Relaxed structures: ZrAg2

Films of ZrAg2 with (100) faces were cut to different thicknesses. Each has the bulk's composition, and bare surfaces. The in-plane lattice was held at the bulk's, and all atoms relaxed.

ZrAg2 (I4/mmm), relaxed in r2SCAN+SOC:
{"group": "I4/mmm", "cell": {"a": 3.54, "c": 9.015}, "sites": [["Ag", "4e", 0, 0, 0.3273], ["Zr", "2a", 0, 0, 0]]}

The (100) surface of ZrAg2 (I4/mmm), 3.5 Å film, relaxed in r2SCAN:
6
Lattice="3.5412 0 0 0 9.0166 0 0 0 14.7566" pbc="T T F"
Ag 1.771 1.52 6.571
Zr 1.771 4.508 6.615
Ag 1.771 7.496 6.571
Zr 0 0 8.142
Ag 0 2.988 8.186
Ag 0 6.029 8.186

The (100) surface of ZrAg2 (I4/mmm), 3.5 Å film, relaxed in PBEsol:
6
Lattice="3.5127 0 0 0 8.897 0 0 0 14.7566" pbc="T T F"
Ag 1.756 1.488 6.587
Zr 1.756 4.449 6.602
Ag 1.756 7.409 6.587
Zr 0 0 8.154
Ag 0 2.961 8.17
Ag 0 5.936 8.17

The (100) surface of ZrAg2 (I4/mmm), 3.5 Å film, relaxed in r2SCAN+SOC:
6
Lattice="3.5402 0 0 0 9.0141 0 0 0 14.7566" pbc="T T F"
Ag 1.77 1.518 6.573
Zr 1.77 4.507 6.612
Ag 1.77 7.496 6.573
Zr 0 0 8.144
Ag 0 2.989 8.183
Ag 0 6.025 8.183

The (100) surface of ZrAg2 (I4/mmm), 5.3 Å film, relaxed in r2SCAN:
9
Lattice="3.5412 0 0 0 9.0166 0 0 0 16.5131" pbc="T T F"
Ag 1.771 1.436 6.455
Ag 1.771 7.581 6.455
Zr 1.771 4.508 6.831
Zr 0 0 8.257
Ag 0 2.773 8.257
Ag 0 6.244 8.257
Zr 1.771 4.508 9.682
Ag 1.771 1.436 10.058
Ag 1.771 7.581 10.058

The (100) surface of ZrAg2 (I4/mmm), 5.3 Å film, relaxed in PBEsol:
9
Lattice="3.5127 0 0 0 8.897 0 0 0 16.5131" pbc="T T F"
Ag 1.756 1.421 6.477
Ag 1.756 7.476 6.477
Zr 1.756 4.449 6.822
Zr 0 0 8.257
Ag 0 2.75 8.257
Ag 0 6.147 8.257
Zr 1.756 4.449 9.691
Ag 1.756 1.421 10.036
Ag 1.756 7.476 10.036

The (100) surface of ZrAg2 (I4/mmm), 5.3 Å film, relaxed in r2SCAN+SOC:
9
Lattice="3.5402 0 0 0 9.0141 0 0 0 16.5131" pbc="T T F"
Ag 1.77 1.435 6.456
Ag 1.77 7.579 6.456
Zr 1.77 4.507 6.831
Zr 0 0 8.257
Ag 0 2.772 8.257
Ag 0 6.242 8.257
Zr 1.77 4.507 9.682
Ag 1.77 1.435 10.057
Ag 1.77 7.579 10.057

The (100) surface of ZrAg2 (I4/mmm), 7.0 Å film, relaxed in r2SCAN:
12
Lattice="3.5412 0 0 0 9.0166 0 0 0 18.2697" pbc="T T F"
Ag 1.771 1.471 6.526
Ag 1.771 7.546 6.526
Zr 1.771 4.508 6.59
Zr 0 0 8.246
Ag 0 2.925 8.202
Ag 0 6.092 8.202
Zr 1.771 4.508 10.024
Ag 1.771 1.584 10.068
Ag 1.771 7.433 10.068
Zr 0 0 11.68
Ag 0 3.038 11.744
Ag 0 5.979 11.744

The (100) surface of ZrAg2 (I4/mmm), 7.0 Å film, relaxed in PBEsol:
12
Lattice="3.5127 0 0 0 8.897 0 0 0 18.2697" pbc="T T F"
Ag 1.756 1.457 6.55
Zr 1.756 4.449 6.584
Ag 1.756 7.44 6.55
Zr 0 0 8.243
Ag 0 2.902 8.212
Ag 0 5.995 8.212
Zr 1.756 4.449 10.027
Ag 1.756 1.546 10.058
Ag 1.756 7.351 10.058
Zr 0 0 11.685
Ag 0 2.992 11.719
Ag 0 5.905 11.719

The (100) surface of ZrAg2 (I4/mmm), 7.0 Å film, relaxed in r2SCAN+SOC:
12
Lattice="3.5402 0 0 0 9.0141 0 0 0 18.2697" pbc="T T F"
Ag 1.77 1.468 6.526
Ag 1.77 7.546 6.526
Zr 1.77 4.507 6.592
Zr 0 0 8.248
Ag 0 2.923 8.201
Ag 0 6.092 8.201
Zr 1.77 4.507 10.021
Ag 1.77 1.584 10.069
Ag 1.77 7.43 10.069
Zr 0 0 11.678
Ag 0 3.039 11.743
Ag 0 5.976 11.743

The (100) surface of ZrAg2 (I4/mmm), 8.8 Å film, relaxed in r2SCAN:
15
Lattice="3.5412 0 0 0 9.0166 0 0 0 20.0262" pbc="T T F"
Ag 1.771 1.481 6.455
Ag 1.771 7.535 6.455
Zr 1.771 4.508 6.807
Zr 0 0 8.151
Ag 0 2.851 8.232
Ag 0 6.166 8.232
Ag 1.771 1.483 10.013
Zr 1.771 4.508 10.013
Ag 1.771 7.534 10.013
Ag 0 2.851 11.795
Ag 0 6.166 11.795
Zr 0 0 11.875
Zr 1.771 4.508 13.22
Ag 1.771 1.481 13.571
Ag 1.771 7.535 13.571

The (100) surface of ZrAg2 (I4/mmm), 8.8 Å film, relaxed in PBEsol:
15
Lattice="3.5127 0 0 0 8.897 0 0 0 20.0262" pbc="T T F"
Ag 1.756 1.466 6.503
Ag 1.756 7.431 6.503
Zr 1.756 4.449 6.794
Zr 0 0 8.178
Ag 0 2.835 8.252
Ag 0 6.062 8.252
Ag 1.756 1.469 10.013
Zr 1.756 4.449 10.013
Ag 1.756 7.428 10.013
Zr 0 0 11.849
Ag 0 2.835 11.774
Ag 0 6.062 11.774
Zr 1.756 4.449 13.233
Ag 1.756 1.466 13.524
Ag 1.756 7.431 13.524

The (100) surface of ZrAg2 (I4/mmm), 8.8 Å film, relaxed in r2SCAN+SOC:
15
Lattice="3.5402 0 0 0 9.0141 0 0 0 20.0262" pbc="T T F"
Ag 1.77 1.48 6.457
Ag 1.77 7.534 6.457
Zr 1.77 4.507 6.804
Zr 0 0 8.152
Ag 0 2.851 8.232
Ag 0 6.163 8.232
Ag 1.77 1.483 10.013
Zr 1.77 4.507 10.013
Ag 1.77 7.531 10.013
Ag 0 2.851 11.794
Ag 0 6.163 11.794
Zr 0 0 11.874
Zr 1.77 4.507 13.222
Ag 1.77 1.48 13.569
Ag 1.77 7.534 13.569
